Relaxed structures: Zr2Se3Te

In Zr2Se3Te, a fraction x of the Zr atoms was replaced by Sn. Every composition used one cell of 12 atoms with 4 of these sites, and the atoms and the lattice relaxed.

Zr2Se3Te (Cc), relaxed in rev-vdW-DF2 (VASP):
{"group": "Cc", "cell": {"a": 13.793, "b": 7.624, "c": 6.603, "beta": 108.39}, "sites": [["Se", "4a", 0.1196, 0.3758, 0.2398], ["Se", "4a", 0.1199, 0.1264, 0.7483], ["Se", "4a", 0.3787, 0.3751, 0.7522], ["Te", "4a", 0.358, 0.1256, 0.2376], ["Zr", "4a", 0.0039, 0.3708, 0.4976], ["Zr", "4a", 0.4994, 0.3779, 0.4999]]}
